Relaxed structures: W2Mo2SSe7

In W2Mo2SSe7, one Se atom in 14 (site 5 of 7) was replaced by P or As. All runs used one cell of 24 atoms, in which the atoms and the lattice relaxed.

W2Mo2SSe7 (Pm), relaxed in r2SCAN+D3(BJ) (VASP):
{"group": "Pm", "cell": {"a": 5.685, "b": 3.283, "c": 12.979, "beta": 90.02}, "sites": [["Mo", "1a", 0.3333, 0, 0.7508], ["Mo", "1b", 0.8336, 0.5, 0.7511], ["S", "1a", 0.333, 0, 0.1304], ["Se", "1a", 0.3328, 0, 0.3774], ["Se", "1a", 0.6663, 0, 0.8791], ["Se", "1a", 0.667, 0, 0.6228], ["Se", "1b", 0.1665, 0.5, 0.6227], ["Se", "1b", 0.1675, 0.5, 0.8793], ["Se", "1b", 0.8333, 0.5, 0.1181], ["Se", "1b", 0.8337, 0.5, 0.3747], ["W", "1a", 0.663, 0, 0.2468], ["W", "1b", 0.17, 0.5, 0.2469]]}

P substituting for Se (site 5 of 7) in W2Mo2SSe7 (Pm), 1 in 14, relaxed in r2SCAN+D3(BJ) (VASP):
24
Lattice="-5.6915 3.2875 0.02 5.6915 3.2875 -0.02 0.0452 3.2875 -12.7678" pbc="T T T"
Se -0.949 4.92 -11.316
Se -0.949 8.23 -11.316
S 1.908 6.575 -11.162
S -3.789 6.575 -11.141
W 0.978 4.932 -9.659
W 3.784 6.575 -9.659
W 0.978 8.218 -9.659
W -1.904 6.575 -9.65
Se 1.911 3.288 -7.967
Se -0.928 4.933 -7.989
Se 4.763 4.93 -8.009
Se 1.907 6.575 -7.962
Se -1.881 3.288 -4.78
Se -4.708 4.922 -4.769
Se 0.984 4.94 -4.789
Se -1.867 6.575 -4.815
Mo -0.925 1.623 -3.124
Mo -3.763 3.288 -3.108
Mo 1.957 3.288 -3.132
Mo -0.925 4.952 -3.124
P 3.837 3.288 -1.656
Se 0.988 1.649 -1.476
Se -1.855 3.288 -1.475
Se 0.988 4.926 -1.476

P substituting for Se (site 5 of 7) in W2Mo2SSe7 (Pm), 1 in 14, relaxed in PBE+D3(BJ) (GPAW):
24
Lattice="-5.6472 3.2621 0.0222 5.6472 3.2621 -0.0222 0.0508 3.2621 -12.4757" pbc="T T T"
Se -0.942 4.877 -11.116
Se -0.942 8.171 -11.116
S 1.898 6.524 -10.961
S -3.756 6.524 -10.936
W 0.971 4.895 -9.441
W -1.883 6.524 -9.43
W 3.759 6.524 -9.438
W 0.971 8.154 -9.441
Se 4.731 4.891 -7.767
Se 1.9 3.262 -7.73
Se -0.916 4.896 -7.745
Se 1.894 6.524 -7.722
Se -1.85 6.524 -4.752
Se -1.862 3.262 -4.727
Se -4.67 4.887 -4.715
Se 0.977 4.899 -4.737
Mo -0.912 1.614 -3.053
Mo 1.94 3.262 -3.061
Mo -0.912 4.91 -3.053
Mo -3.732 3.262 -3.039
P 3.813 3.262 -1.554
Se 0.985 1.636 -1.392
Se -1.838 3.262 -1.393
Se 0.985 4.889 -1.392

As substituting for Se (site 5 of 7) in W2Mo2SSe7 (Pm), 1 in 14, relaxed in r2SCAN+D3(BJ) (VASP):
24
Lattice="-5.7015 3.2931 0.0101 5.7015 3.2931 -0.0101 0.0226 3.2931 -12.7794" pbc="T T T"
Se -0.952 4.931 -11.321
Se -0.952 8.242 -11.321
S -3.798 6.586 -11.152
S 1.909 6.586 -11.164
W 0.976 4.941 -9.664
W -1.914 6.586 -9.659
W 3.786 6.586 -9.661
W 0.976 8.231 -9.664
Se 1.906 3.293 -7.971
Se -0.938 4.942 -7.999
Se 4.764 4.938 -8.009
Se 1.904 6.586 -7.968
Se -1.899 3.293 -4.805
Se -4.731 4.93 -4.799
Se 0.97 4.95 -4.809
Se -1.885 6.586 -4.803
Mo 1.921 3.293 -3.151
Mo -0.934 1.644 -3.146
Mo -3.786 3.293 -3.133
Mo -0.934 4.943 -3.146
Se 0.97 1.65 -1.498
Se -1.879 3.293 -1.499
As 3.821 3.293 -1.514
Se 0.97 4.936 -1.498

As substituting for Se (site 5 of 7) in W2Mo2SSe7 (Pm), 1 in 14, relaxed in PBE+D3(BJ) (GPAW):
24
Lattice="-5.6573 3.2677 0.0101 5.6573 3.2677 -0.0101 0.023 3.2677 -12.4935" pbc="T T T"
Se -0.946 4.89 -11.123
Se -0.946 8.181 -11.123
S -3.768 6.535 -10.953
S 1.898 6.535 -10.966
W 0.967 4.903 -9.45
W 0.967 8.167 -9.45
W -1.897 6.535 -9.444
W 3.759 6.535 -9.442
Se -0.929 4.904 -7.759
Se 4.729 4.899 -7.769
Se 1.892 3.268 -7.736
Se 1.888 6.535 -7.731
Se -1.882 3.268 -4.754
Se 0.962 4.91 -4.758
Se -4.696 4.894 -4.748
Se -1.871 6.535 -4.747
Mo -0.925 1.633 -3.078
Mo -3.757 3.268 -3.067
Mo 1.903 3.268 -3.082
Mo -0.925 4.902 -3.078
Se 0.963 1.637 -1.414
Se -1.866 3.268 -1.418
As 3.792 3.268 -1.417
Se 0.963 4.899 -1.414
